Relaxed structures: LaAgTiO4

In LaAgTiO4 at 9 GPa, every Ag atom was replaced by Li, Cu or Au. Each began in the structure of LaAgTiO4, and the atoms and the lattice relaxed at 9 GPa within its symmetry.

LaAgTiO4 (P4/nmm), at 9 GPa, relaxed in r2SCAN (VASP):
{"group": "P4/nmm", "origin": 2, "cell": {"a": 3.666, "c": 13.088}, "sites": [["Ag", "2c", 0.25, 0.25, 0.9148], ["La", "2c", 0.25, 0.25, 0.6089], ["O", "2c", 0.25, 0.25, 0.0869], ["O", "2c", 0.25, 0.25, 0.4288], ["O", "4f", 0.25, 0.75, 0.262], ["Ti", "2c", 0.25, 0.25, 0.221]]}

LaLiTiO4 (P4/nmm), at 9 GPa, relaxed in r2SCAN (VASP):
{"group": "P4/nmm", "origin": 2, "cell": {"a": 3.675, "c": 12.355}, "sites": [["La", "2c", 0.25, 0.25, 0.6152], ["Li", "2c", 0.25, 0.25, 0.9237], ["O", "2c", 0.25, 0.25, 0.0686], ["O", "2c", 0.25, 0.25, 0.4247], ["O", "4f", 0.25, 0.75, 0.2477], ["Ti", "2c", 0.25, 0.25, 0.2079]]}

LaLiTiO4 (P4/nmm), at 9 GPa, relaxed in PBEsol (Quantum ESPRESSO):
{"group": "P4/nmm", "origin": 2, "cell": {"a": 3.657, "c": 12.268}, "sites": [["La", "2c", 0.25, 0.25, 0.615], ["Li", "2c", 0.25, 0.25, 0.9229], ["O", "2c", 0.25, 0.25, 0.0686], ["O", "2c", 0.25, 0.25, 0.4245], ["O", "4f", 0.25, 0.75, 0.2485], ["Ti", "2c", 0.25, 0.25, 0.2085]]}

LaCuTiO4 (P4/nmm), at 9 GPa, relaxed in r2SCAN (VASP):
{"group": "P4/nmm", "origin": 2, "cell": {"a": 3.713, "c": 12.001}, "sites": [["Cu", "2c", 0.25, 0.25, 0.9002], ["La", "2c", 0.25, 0.25, 0.6175], ["O", "2c", 0.25, 0.25, 0.0559], ["O", "2c", 0.25, 0.25, 0.4233], ["O", "4f", 0.25, 0.75, 0.2417], ["Ti", "2c", 0.25, 0.25, 0.1983]]}

LaCuTiO4 (P4/nmm), at 9 GPa, relaxed in PBEsol (Quantum ESPRESSO):
{"group": "P4/nmm", "origin": 2, "cell": {"a": 3.692, "c": 11.841}, "sites": [["Cu", "2c", 0.25, 0.25, 0.895], ["La", "2c", 0.25, 0.25, 0.618], ["O", "2c", 0.25, 0.25, 0.0514], ["O", "2c", 0.25, 0.25, 0.4226], ["O", "4f", 0.25, 0.75, 0.2405], ["Ti", "2c", 0.25, 0.25, 0.1951]]}

LaAuTiO4 (P4/nmm), at 9 GPa, relaxed in r2SCAN (VASP):
{"group": "P4/nmm", "origin": 2, "cell": {"a": 3.615, "c": 13.584}, "sites": [["Au", "2c", 0.25, 0.25, 0.9187], ["La", "2c", 0.25, 0.25, 0.6063], ["O", "2c", 0.25, 0.25, 0.0914], ["O", "2c", 0.25, 0.25, 0.4315], ["O", "4f", 0.25, 0.75, 0.2676], ["Ti", "2c", 0.25, 0.25, 0.2237]]}

LaAuTiO4 (P4/nmm), at 9 GPa, relaxed in PBEsol (Quantum ESPRESSO):
{"group": "P4/nmm", "origin": 2, "cell": {"a": 3.561, "c": 13.601}, "sites": [["Au", "2c", 0.25, 0.25, 0.9139], ["La", "2c", 0.25, 0.25, 0.6062], ["O", "2c", 0.25, 0.25, 0.0872], ["O", "2c", 0.25, 0.25, 0.4321], ["O", "4f", 0.25, 0.75, 0.268], ["Ti", "2c", 0.25, 0.25, 0.2206]]}
